Relaxed structures: Ta2CSi

In Ta2CSi, every Ta atom was replaced by Zr, Nb or Hf. Each began in the structure of Ta2CSi, and the atoms and the lattice relaxed within its symmetry.

Zr2CSi (R-3m), unstable to distortion according to a learned potential, relaxed in PBE (VASP):
{"group": "R-3m", "cell": {"a": 3.344, "c": 20.094}, "sites": [["C", "3b", 0, 0, 0.5], ["Si", "3a", 0, 0, 0], ["Zr", "6c", 0, 0, 0.2308]]}

Hf2CSi (R-3m), held on the lattice of Ta2CSi, relaxed in PBE (VASP):
{"group": "R-3m", "cell": {"a": 3.148, "c": 19.819}, "sites": [["C", "3b", 0, 0, 0.5], ["Hf", "6c", 0, 0, 0.231], ["Si", "3a", 0, 0, 0]]}
